Relaxed structures: In3Al2PAs4

One point defect at a time was put into In3Al2PAs4: P-on-As antisite (next to 1 Al and 3 In); P-on-As antisite (next to 4 In). The perfect cell has 30 atoms. Its lattice was held, and the atoms relaxed.

A neutral P-on-As antisite (next to 1 Al and 3 In) in In3Al2PAs4 (Cm), 30-atom cell, relaxed in PBEsol (VASP):
30
Lattice="6.2382 3.6016 0.0003 6.2379 -3.6011 0.0002 -2.08 -1.2009 -16.9967" pbc="T T T"
As 2.078 -1.201 -16.824
P 6.237 -1.201 -16.817
As 4.158 2.4 -16.824
Al 2.079 -1.2 -14.378
Al 6.238 -1.2 -14.443
Al 4.159 2.401 -14.378
As 4.167 -2.396 -13.641
As 8.309 -2.395 -13.64
As 6.239 1.191 -13.64
Al 4.163 -2.398 -11.168
Al 8.311 -2.396 -11.168
Al 6.239 1.193 -11.168
As 0 -0.005 -10.417
As 4.154 0.002 -10.417
As 8.321 0.002 -10.41
In -0.001 -0.002 -7.774
In 4.157 0.001 -7.774
In 8.318 0.001 -7.764
As 2.079 -1.197 -6.79
As 6.234 -1.202 -6.794
As 4.161 2.399 -6.79
In 2.079 -1.197 -4.159
In 6.235 -1.202 -4.162
In 4.162 2.399 -4.159
P 4.153 -2.404 -3.304
P 8.317 -2.393 -3.304
P 6.244 1.196 -3.304
In 4.112 -2.428 -0.759
In 8.316 -2.347 -0.759
In 6.284 1.173 -0.759

A neutral P-on-As antisite (next to 4 In) in In3Al2PAs4 (Cm), 30-atom cell, relaxed in PBEsol (VASP):
30
Lattice="6.2382 3.6016 0.0003 6.2379 -3.6011 0.0002 -2.08 -1.2009 -16.9967" pbc="T T T"
As 2.073 -1.197 -16.825
As 6.243 -1.197 -16.82
As 4.158 2.394 -16.825
Al 2.078 -1.2 -14.374
Al 6.239 -1.2 -14.367
Al 4.159 2.4 -14.373
As 4.156 -2.402 -13.616
As 2.082 1.199 -13.612
As 6.238 1.203 -13.611
Al 4.157 -2.401 -11.142
Al 2.08 1.2 -11.14
Al 6.238 1.202 -11.14
As 6.237 -3.595 -10.387
As 4.164 -0.003 -10.387
As 8.312 -0.003 -10.387
In 6.236 -3.547 -7.742
In 4.205 -0.028 -7.742
In 8.269 -0.027 -7.742
As 2.078 -1.201 -6.806
P 6.237 -1.201 -6.804
As 4.158 2.4 -6.806
In 2.079 -1.2 -4.18
In 6.238 -1.2 -4.243
In 4.159 2.401 -4.18
P 4.168 -2.395 -3.345
P 8.307 -2.395 -3.345
P 6.238 1.189 -3.345
In 4.165 -2.397 -0.803
In 8.309 -2.395 -0.802
In 6.239 1.191 -0.802
